Monoclinic Sr4PdPt3As4 from first principles

Sr4PdPt3As4 was built from SrPtAs (I41md) by replacing 25% of the Pt by Pd in an ordered pattern.

How was it computed?
The geometry is from r2SCAN (our DFT code, 500 eV cutoff) under symmetry constraints. Values from PBEsol (our DFT code) and the machine-learned potential MACE-MPA-0 follow a separate relaxation.

Computing times, on virtual CPUs of a shared AMD EPYC server
Method | k-points | One run
r2SCAN (our DFT code) | 5×5×5 | 3.7 min on 1 CPU
PBEsol (our DFT code) | 5×5×5 | 2.2 min on 1 CPU
rSCAN (VASP) | 5×5×5 | not given
MACE-MPA-0 | n/a | under 1 s on 1 CPU
One run is the wall time to compute the 12-atom cell from scratch, at fixed geometry with those k-points, plus any analysis of its bands, orbitals and charges, which differs between methods.

The density of states is a broadened average over interpolated bands, and can be 20% or more from the value at the Fermi level itself.

What does the calculation predict?
Property | Method and value
Formation energy (eV/atom) | r2SCAN gives −1.153, PBEsol gives −1.010, MACE-MPA-0 gives −1.016
Volume per atom (Å³) | r2SCAN gives 23.24, PBEsol gives 22.65, MACE-MPA-0 gives 23.85
Bulk modulus (GPa) | PBEsol gives 85, MACE-MPA-0 gives 68
Density of states within 0.4 eV of E_F (states/eV per atom) | r2SCAN gives 0.40, PBEsol gives 0.41
Shear modulus (GPa) | PBEsol gives 36, MACE-MPA-0 gives 29
Debye temperature from elasticity (K) | PBEsol gives 247, MACE-MPA-0 gives 225

It has no band gap in r2SCAN, and the states at the Fermi level are mainly As p and Pt d.

What is known of its stability?
At 0 K, r2SCAN finds no imaginary vibration at the zone centre.

Where are the atoms?
The crystal is monoclinic (C2). Its primitive cell in POSCAR format:
Sr4PdPt3As4
1.0
-4.3355 4.293 0
-4.3361 -4.2935 0
2.168 2.1468 7.4895
As Sr Pd Pt
4 4 1 3
Direct
0.5 0.0813 0.1625
0 0.5822 0.1644
0.7476 0.0798 0.6635
0.2524 0.5837 0.6635
0 0.0006 0.0012
0.5 0.5007 0.0014
0.751 0.4996 0.4998
0.249 0.0002 0.4998
0 0.4152 0.8303
0.5 0.9161 0.8322
0.7484 0.9163 0.3327
0.2516 0.4164 0.3327